Relaxed structures: Fe3PtNi4

One point defect at a time was put into Fe3PtNi4: Ni vacancy; Pt vacancy. The perfect cell has 32 atoms. Its lattice was held, and the atoms relaxed.

Fe3PtNi4 (I4/mmm), spin-polarized, relaxed in r2SCAN:
{"group": "I4/mmm", "cell": {"a": 5.115, "c": 7.203}, "sites": [["Fe", "2b", 0, 0, 0.5], ["Fe", "4c", 0, 0.5, 0], ["Ni", "8f", 0.25, 0.25, 0.25], ["Pt", "2a", 0, 0, 0]]}

A neutral Ni vacancy in Fe3PtNi4 (I4/mmm), 32-atom cell, spin-polarized, relaxed in r2SCAN:
{"group": "C2/m", "cell": {"a": 16.12, "b": 7.233, "c": 7.233, "beta": 116.66}, "sites": [["Fe", "4i", 0.1211, 0.5, 0.3764], ["Fe", "4i", 0.1256, 0, 0.8759], ["Fe", "8j", 0.1224, 0.2508, 0.6236], ["Fe", "8j", 0.1252, 0.2498, 0.1244], ["Ni", "2a", 0, 0, 0], ["Ni", "2b", 0, 0.5, 0], ["Ni", "2c", 0, 0, 0.5], ["Ni", "4e", 0.25, 0.25, 0], ["Ni", "4f", 0.25, 0.25, 0.5], ["Ni", "4i", 0.2478, 0.5, 0.2469], ["Ni", "4i", 0.2484, 0.5, 0.7475], ["Ni", "8j", 0.0006, 0.2465, 0.2472], ["Pt", "4i", 0.1218, 0.5, 0.8667], ["Pt", "4i", 0.126, 0, 0.3771]]}

A neutral Ni vacancy in Fe3PtNi4 (I4/mmm), 32-atom cell, spin-polarized, relaxed in PBEsol:
{"group": "C2/m", "cell": {"a": 16.021, "b": 7.144, "c": 7.144, "beta": 116.48}, "sites": [["Fe", "4i", 0.1215, 0.5, 0.3764], ["Fe", "4i", 0.1255, 0, 0.876], ["Fe", "8j", 0.1229, 0.2503, 0.6236], ["Fe", "8j", 0.1251, 0.2505, 0.1242], ["Ni", "2a", 0, 0, 0], ["Ni", "2b", 0, 0.5, 0], ["Ni", "2c", 0, 0, 0.5], ["Ni", "4e", 0.25, 0.25, 0], ["Ni", "4f", 0.25, 0.25, 0.5], ["Ni", "4i", 0.2482, 0.5, 0.2472], ["Ni", "4i", 0.2491, 0.5, 0.7492], ["Ni", "8j", 0.0004, 0.2474, 0.248], ["Pt", "4i", 0.1212, 0.5, 0.8641], ["Pt", "4i", 0.1258, 0, 0.3762]]}

A neutral Pt vacancy in Fe3PtNi4 (I4/mmm), 32-atom cell, spin-polarized, relaxed in r2SCAN:
{"group": "I4/mmm", "cell": {"a": 7.233, "c": 14.406}, "sites": [["Fe", "4c", 0, 0.5, 0], ["Fe", "4e", 0, 0, 0.2478], ["Fe", "8f", 0.25, 0.25, 0.25], ["Fe", "8h", 0.2381, 0.2381, 0], ["Ni", "16n", 0, 0.2476, 0.1236], ["Ni", "16n", 0, 0.251, 0.3759], ["Pt", "2b", 0, 0, 0.5], ["Pt", "4d", 0, 0.5, 0.25]]}

A neutral Pt vacancy in Fe3PtNi4 (I4/mmm), 32-atom cell, spin-polarized, relaxed in PBEsol:
{"group": "I4/mmm", "cell": {"a": 7.144, "c": 14.34}, "sites": [["Fe", "4c", 0, 0.5, 0], ["Fe", "4e", 0, 0, 0.2491], ["Fe", "8f", 0.25, 0.25, 0.25], ["Fe", "8h", 0.2386, 0.2386, 0], ["Ni", "16n", 0, 0.2459, 0.1236], ["Ni", "16n", 0, 0.2519, 0.3761], ["Pt", "2b", 0, 0, 0.5], ["Pt", "4d", 0, 0.5, 0.25]]}
